Crystal record: ZrNbCN (Pmmm)

ZrNbCN was derived from ZrNbN2 (P4/mmm; itself made from NbN by substitution) by making a 3 + 3 superlattice of N and C (100) planes ({110} on the underlying cubic axes).

We optimised the atoms and lattice with plane-wave PBE in VASP, keeping the symmetry. For comparison we relaxed it with the machine-learned potential PET-OMat-S.

Computing times, on virtual CPUs of a shared server
Method | k-points | One run
PBE (VASP) | 9×7×3 | 3.8 min on 2 CPUs
PET-OMat-S | n/a | under 1 s on 1 CPU
One run is the wall time to compute the 12-atom cell from scratch, at fixed geometry with those k-points, plus any analysis of its bands, orbitals and charges, which differs between methods.

The density of states is a broadened average over interpolated bands, and can be 20% or more from the value at the Fermi level itself. The formation energy's elemental references include diamond-cubic C.

The crystal is orthorhombic (Pmmm). Its primitive cell in extended XYZ format, in Å:
12
Lattice="3.2198 0 0 0 4.5409 0 0 0 9.6632" pbc="T T T"
C 0 0 9.64
C 0 0 3.244
C 1.61 2.27 1.611
N 0 0 6.442
N 1.61 2.27 4.854
N 1.61 2.27 8.03
Zr 0 2.27 9.658
Zr 0 2.27 3.227
Zr 0 2.27 6.442
Nb 1.61 0 1.611
Nb 1.61 0 4.785
Nb 1.61 0 8.1

Property | PBE | PET-OMat-S
Formation energy (eV/atom) | −1.096 | −1.081
Volume per atom (Å³) | 11.77 | 11.88
Bulk modulus (GPa) | n/a | 252
Density of states within 0.4 eV of E_F (states/eV per atom) | 0.38 | n/a

It has no band gap in PBE, and the states at the Fermi level are mainly Nb d and Zr d.

At 0 K, PET-OMat-S finds no imaginary vibration in a supercell of 48 atoms.